Relaxed structures: Sc2AsSe

Films of Sc2AsSe with (11-20) faces were cut to different thicknesses. Each has the bulk's composition, and bare surfaces. Indices refer to the conventional cell of the ordered crystal (R-3m). On the cubic axes of the simpler crystal in which As and Se aren't told apart, (11-20) is of the type {110}. The in-plane lattice was held at the bulk's, and all atoms relaxed.

The (11-20) surface of Sc2AsSe (R-3m), 3.8 Å film, relaxed in r2SCAN:
8
Lattice="6.7327 0.0034 0 -2.2181 6.31 0 0 0 14.9088" pbc="T T F"
Se 3.366 0.002 6.317
As -1.109 3.155 6.276
Sc 1.07 1.578 6.908
Sc 3.444 4.736 6.908
Sc 4.553 1.581 8.001
Sc -0.039 4.733 8.001
As 0 0 8.633
Se 2.257 3.157 8.592

The (11-20) surface of Sc2AsSe (R-3m), 3.8 Å film, relaxed in PBEsol:
8
Lattice="6.6459 -0.0001 0 -2.1928 6.2381 0 0 0 14.9088" pbc="T T F"
Se 3.323 0 6.316
As -1.096 3.119 6.272
Sc 1.064 1.552 6.901
Sc 3.389 4.686 6.901
Sc 4.486 1.567 8.008
Sc -0.033 4.671 8.008
As 0 0 8.637
Se 2.227 3.119 8.593

The (11-20) surface of Sc2AsSe (R-3m), 5.7 Å film, relaxed in r2SCAN:
12
Lattice="6.7327 0.0034 0 -2.2181 6.31 0 0 0 16.8176" pbc="T T F"
As -1.109 3.155 6.352
Se 3.366 0.002 6.454
Sc 1.068 1.6 6.683
Sc 3.447 4.713 6.683
As 0 0 8.409
Sc 4.563 1.619 8.409
Se 2.257 3.157 8.409
Sc -0.049 4.694 8.409
Sc 1.068 1.6 10.134
Sc 3.447 4.713 10.134
Se 3.366 0.002 10.363
As -1.109 3.155 10.466

The (11-20) surface of Sc2AsSe (R-3m), 5.7 Å film, relaxed in PBEsol:
12
Lattice="6.6459 -0.0001 0 -2.1928 6.2381 0 0 0 16.8176" pbc="T T F"
As -1.096 3.119 6.352
Se 3.323 0 6.463
Sc 1.066 1.579 6.689
Sc 3.387 4.659 6.689
As 0 0 8.409
Sc 4.497 1.602 8.409
Se 2.227 3.119 8.409
Sc -0.044 4.636 8.409
Sc 1.066 1.579 10.128
Sc 3.387 4.659 10.128
Se 3.323 0 10.355
As -1.096 3.119 10.466

The (11-20) surface of Sc2AsSe (R-3m), 7.6 Å film, relaxed in r2SCAN:
16
Lattice="6.7327 0.0034 0 -2.2181 6.31 0 0 0 18.7264" pbc="T T F"
As -1.109 3.155 6.284
Se 3.366 0.002 6.382
Sc 1.055 1.589 6.756
Sc 3.459 4.724 6.756
Sc 4.574 1.614 8.254
Sc -0.059 4.7 8.254
As 0 0 8.479
Se 2.257 3.157 8.473
As -1.109 3.155 10.247
Se 3.366 0.002 10.253
Sc 1.05 1.545 10.472
Sc 3.465 4.769 10.472
Sc 4.568 1.569 11.97
Sc -0.054 4.744 11.97
Se 2.257 3.157 12.345
As 0 0 12.442

The (11-20) surface of Sc2AsSe (R-3m), 7.6 Å film, relaxed in PBEsol:
16
Lattice="6.6459 -0.0001 0 -2.1928 6.2381 0 0 0 18.7264" pbc="T T F"
As -1.096 3.119 6.307
Se 3.323 0 6.388
Sc 1.061 1.577 6.781
Sc 3.392 4.661 6.781
Sc 4.498 1.587 8.273
Sc -0.045 4.651 8.273
As 0 0 8.49
Se 2.227 3.119 8.51
Se 3.323 0 10.216
As -1.096 3.119 10.236
Sc 1.052 1.532 10.454
Sc 3.401 4.706 10.454
Sc 4.489 1.541 11.945
Sc -0.036 4.696 11.945
Se 2.227 3.119 12.338
As 0 0 12.419

The (11-20) surface of Sc2AsSe (R-3m), 9.5 Å film, relaxed in r2SCAN:
20
Lattice="6.7327 0.0034 0 -2.2181 6.31 0 0 0 20.6352" pbc="T T F"
As -1.109 3.155 6.319
Se 3.366 0.002 6.427
Sc 1.068 1.594 6.72
Sc 3.447 4.719 6.72
Sc 4.577 1.623 8.305
Sc -0.062 4.69 8.305
As 0 0 8.419
Se 2.257 3.157 8.427
Se 3.366 0.002 10.318
Sc 1.054 1.565 10.318
As -1.109 3.155 10.318
Sc 3.46 4.749 10.318
As 0 0 12.217
Se 2.257 3.157 12.208
Sc 4.577 1.623 12.33
Sc -0.062 4.69 12.33
Sc 1.068 1.594 13.915
Sc 3.447 4.719 13.915
Se 3.366 0.002 14.208
As -1.109 3.155 14.317

The (11-20) surface of Sc2AsSe (R-3m), 9.5 Å film, relaxed in PBEsol:
20
Lattice="6.6459 -0.0001 0 -2.1928 6.2381 0 0 0 20.6352" pbc="T T F"
As -1.096 3.119 6.349
Se 3.323 0 6.454
Sc 1.065 1.574 6.749
Sc 3.388 4.664 6.749
Sc 4.506 1.6 8.336
Sc -0.053 4.638 8.336
As 0 0 8.445
Se 2.227 3.119 8.452
Se 3.323 0 10.318
Sc 1.056 1.555 10.318
As -1.096 3.119 10.318
Sc 3.397 4.683 10.318
As 0 0 12.19
Se 2.227 3.119 12.184
Sc 4.506 1.6 12.299
Sc -0.053 4.638 12.299
Sc 1.065 1.574 13.886
Sc 3.388 4.664 13.886
Se 3.323 0 14.182
As -1.096 3.119 14.286
